Relaxed structures: In4TeSe2S

One point defect at a time was put into In4TeSe2S: Se-on-S antisite (site 1 of 2); Se-on-Te antisite (site 2 of 2). The perfect cell has 48 atoms. Its lattice was held, and the atoms relaxed.

In4TeSe2S (P3m1), relaxed in PBE+D3(BJ):
{"group": "P3m1", "cell": {"a": 4.071, "c": 33.55}, "sites": [["In", "1a", 0, 0, 0.0808], ["In", "1a", 0, 0, 0.1645], ["In", "1a", 0, 0, 0.5815], ["In", "1a", 0, 0, 0.6648], ["In", "1c", "2/3", "1/3", 0.3337], ["In", "1c", "2/3", "1/3", 0.4166], ["In", "1c", "2/3", "1/3", 0.8414], ["In", "1c", "2/3", "1/3", 0.9243], ["S", "1c", "2/3", "1/3", 0.0491], ["S", "1c", "2/3", "1/3", 0.1966], ["Se", "1a", 0, 0, 0.4544], ["Se", "1a", 0, 0, 0.962], ["Se", "1c", "2/3", "1/3", 0.5439], ["Se", "1c", "2/3", "1/3", 0.7027], ["Te", "1a", 0, 0, 0.2881], ["Te", "1a", 0, 0, 0.7957]]}

In4TeSe2S (P3m1), relaxed in r2SCAN+D4:
{"group": "P3m1", "cell": {"a": 4.068, "c": 34.185}, "sites": [["In", "1a", 0, 0, 0.3363], ["In", "1a", 0, 0, 0.418], ["In", "1a", 0, 0, 0.8367], ["In", "1a", 0, 0, 0.9187], ["In", "1c", "2/3", "1/3", 0.0758], ["In", "1c", "2/3", "1/3", 0.1571], ["In", "1c", "2/3", "1/3", 0.5843], ["In", "1c", "2/3", "1/3", 0.6656], ["S", "1c", "2/3", "1/3", 0.8059], ["S", "1c", "2/3", "1/3", 0.9492], ["Se", "1a", 0, 0, 0.0396], ["Se", "1a", 0, 0, 0.548], ["Se", "1c", "2/3", "1/3", 0.2999], ["Se", "1c", "2/3", "1/3", 0.4541], ["Te", "1a", 0, 0, 0.2012], ["Te", "1a", 0, 0, 0.7097]]}

A neutral Se-on-S antisite (site 1 of 2) in In4TeSe2S (P3m1), 48-atom cell, relaxed in PBE+D3(BJ):
{"group": "P31m", "cell": {"a": 7.052, "c": 33.55}, "sites": [["In", "1a", 0, 0, 0.0762], ["In", "1a", 0, 0, 0.1592], ["In", "1a", 0, 0, 0.5828], ["In", "1a", 0, 0, 0.6658], ["In", "2b", "1/3", "2/3", 0.0761], ["In", "2b", "1/3", "2/3", 0.1591], ["In", "2b", "1/3", "2/3", 0.5823], ["In", "2b", "1/3", "2/3", 0.6652], ["In", "3c", 0, 0.3333, 0.4183], ["In", "3c", 0, 0.3334, 0.335], ["In", "3c", 0, 0.335, 0.9203], ["In", "3c", 0, 0.3397, 0.8367], ["S", "1a", 0, 0, 0.9512], ["S", "2b", "1/3", "2/3", 0.8039], ["S", "2b", "1/3", "2/3", 0.9522], ["Se", "1a", 0, 0, 0.2972], ["Se", "1a", 0, 0, 0.4559], ["Se", "1a", 0, 0, 0.8001], ["Se", "2b", "1/3", "2/3", 0.2972], ["Se", "2b", "1/3", "2/3", 0.4559], ["Se", "3c", 0, 0.3326, 0.5447], ["Se", "3c", 0, 0.3331, 0.0386], ["Te", "3c", 0, 0.3335, 0.2047], ["Te", "3c", 0, 0.3348, 0.7109]]}

A neutral Se-on-S antisite (site 1 of 2) in In4TeSe2S (P3m1), 48-atom cell, relaxed in r2SCAN+D4:
{"group": "P31m", "cell": {"a": 7.046, "c": 34.185}, "sites": [["In", "1a", 0, 0, 0.3353], ["In", "1a", 0, 0, 0.4166], ["In", "1a", 0, 0, 0.8422], ["In", "1a", 0, 0, 0.9235], ["In", "2b", "1/3", "2/3", 0.3357], ["In", "2b", "1/3", "2/3", 0.417], ["In", "2b", "1/3", "2/3", 0.8423], ["In", "2b", "1/3", "2/3", 0.9236], ["In", "3c", 0, 0.6606, 0.1621], ["In", "3c", 0, 0.6652, 0.0802], ["In", "3c", 0, 0.6666, 0.6639], ["In", "3c", 0, 0.6667, 0.5823], ["S", "1a", 0, 0, 0.0503], ["S", "2b", "1/3", "2/3", 0.0494], ["S", "2b", "1/3", "2/3", 0.1935], ["Se", "1a", 0, 0, 0.1972], ["Se", "1a", 0, 0, 0.5461], ["Se", "1a", 0, 0, 0.7002], ["Se", "2b", "1/3", "2/3", 0.5461], ["Se", "2b", "1/3", "2/3", 0.7002], ["Se", "3c", 0, 0.6668, 0.9597], ["Se", "3c", 0, 0.6671, 0.4531], ["Te", "3c", 0, 0.6657, 0.2915], ["Te", "3c", 0, 0.6666, 0.7982]]}

A neutral Se-on-Te antisite (site 2 of 2) in In4TeSe2S (P3m1), 48-atom cell, relaxed in PBE+D3(BJ):
{"group": "P31m", "cell": {"a": 7.052, "c": 33.55}, "sites": [["In", "1a", 0, 0, 0.3345], ["In", "1a", 0, 0, 0.4179], ["In", "1a", 0, 0, 0.8359], ["In", "1a", 0, 0, 0.9197], ["In", "2b", "1/3", "2/3", 0.3343], ["In", "2b", "1/3", "2/3", 0.4177], ["In", "2b", "1/3", "2/3", 0.8359], ["In", "2b", "1/3", "2/3", 0.9196], ["In", "3c", 0, 0.6667, 0.5831], ["In", "3c", 0, 0.6667, 0.6662], ["In", "3c", 0, 0.6693, 0.0768], ["In", "3c", 0, 0.6765, 0.16], ["S", "3c", 0, 0.6664, 0.9513], ["S", "3c", 0, 0.6668, 0.8038], ["Se", "1a", 0, 0, 0.0382], ["Se", "1a", 0, 0, 0.1997], ["Se", "1a", 0, 0, 0.5453], ["Se", "2b", "1/3", "2/3", 0.0397], ["Se", "2b", "1/3", "2/3", 0.5454], ["Se", "3c", 0, 0.6664, 0.4554], ["Se", "3c", 0, 0.6674, 0.2965], ["Te", "1a", 0, 0, 0.7118], ["Te", "2b", "1/3", "2/3", 0.2047], ["Te", "2b", "1/3", "2/3", 0.7117]]}

A neutral Se-on-Te antisite (site 2 of 2) in In4TeSe2S (P3m1), 48-atom cell, relaxed in r2SCAN+D4:
{"group": "P31m", "cell": {"a": 7.046, "c": 34.185}, "sites": [["In", "1a", 0, 0, 0.0807], ["In", "1a", 0, 0, 0.1627], ["In", "1a", 0, 0, 0.5829], ["In", "1a", 0, 0, 0.6645], ["In", "2b", "1/3", "2/3", 0.0808], ["In", "2b", "1/3", "2/3", 0.1628], ["In", "2b", "1/3", "2/3", 0.5831], ["In", "2b", "1/3", "2/3", 0.6648], ["In", "3c", 0, 0.3241, 0.8414], ["In", "3c", 0, 0.331, 0.9228], ["In", "3c", 0, 0.3333, 0.3348], ["In", "3c", 0, 0.3333, 0.4161], ["S", "3c", 0, 0.3333, 0.1936], ["S", "3c", 0, 0.3335, 0.0502], ["Se", "1a", 0, 0, 0.4524], ["Se", "1a", 0, 0, 0.8035], ["Se", "1a", 0, 0, 0.9599], ["Se", "2b", "1/3", "2/3", 0.4524], ["Se", "2b", "1/3", "2/3", 0.9586], ["Se", "3c", 0, 0.3327, 0.7011], ["Se", "3c", 0, 0.3336, 0.5468], ["Te", "1a", 0, 0, 0.2906], ["Te", "2b", "1/3", "2/3", 0.2907], ["Te", "2b", "1/3", "2/3", 0.798]]}
